Orthorhombic GaAlSe3 from first principles

The starting structure is a calculated one from the Alexandria database (agm002197053).

Method
The geometry is from r2SCAN+D3(BJ) (our DFT code, 500 eV cutoff) under symmetry constraints. Values from the hybrid HSE06+D3(BJ) (our DFT code) and rVV10 (our DFT code) follow a separate relaxation.

Computing times, on virtual CPUs of a shared AMD EPYC server
Method | k-points | One run
r2SCAN+D3(BJ) (our DFT code) | 7×4×7 | 1.8 min on 1 CPU
r2SCAN+D3(BJ) (VASP) | 7×4×7 | not given
rVV10 (our DFT code) | 7×4×7 | 75 s on 1 CPU
r2SCAN+D4 (VASP) | 7×4×7 | not given
DD-r2SCANH (VASP) | 4×2×4 | not given
HSE06+D3(BJ) (our DFT code) | 4×3×4 | 67 s on 2 CPUs
One run is the wall time to compute the 10-atom cell from scratch, at fixed geometry with those k-points, plus any analysis of its bands, orbitals and charges, which differs between methods. One run of DD-r2SCANH (VASP) leaves out the run for its permittivity. Semilocal runs correct the energies, forces and stresses of HSE06+D3(BJ) (our DFT code) for a coarse k-mesh, and a single run's time leaves them out.

HSE06+D3(BJ) (our DFT code): In tests on layered crystals, this functional made a layer's own lattice about 1% too small, and put the layers about 3% too close. The HSE06+D3(BJ) k-mesh is coarse, which can put its gap about 0.05 eV off.

Properties
Property | r2SCAN+D3(BJ) | HSE06+D3(BJ) | rVV10
Band gap (eV) | 2.19 | 2.46 | 1.29
Formation energy (eV/atom) | −0.834 | −0.842 | −0.665
Volume per atom (Å³) | 22.79 | 21.77 | 23.82
Bulk modulus (GPa) | n/a | n/a | 38
Harmonic-mean electron mass (m_e) | 0.393 | 0.357 | 0.117
Harmonic-mean hole mass (m_e) | 0.64 | 0.55 | 0.41

In r2SCAN+D3(BJ) the gap is indirect; the valence edge is mainly Se p. Local-orbital LDA in the program CP2K disagrees on the harmonic-mean hole mass, giving 0.92 m_e. VdW-DF2 in the program VASP disagrees on the volume per atom, giving 25.78 Å³.

Stability
At 0 K, r2SCAN+D3(BJ) finds no imaginary vibration at the zone centre.

Structure
Orthorhombic, Cmc21 (No. 36), with a = 3.778 Å, b = 19.524 Å, c = 6.180 Å
Al 4a (0, 0.6693, 0.438)
Ga 4a (0, 0.1206, 0.000)
Se 4a (0, 0.1084, 0.622), 4a (0, 0.2276, 0.204), 4a (0, 0.5666, 0.170)

Al has 6 Se at 2.51 to 2.64 Å; Ga has 4 Se at 2.35 to 2.44 Å.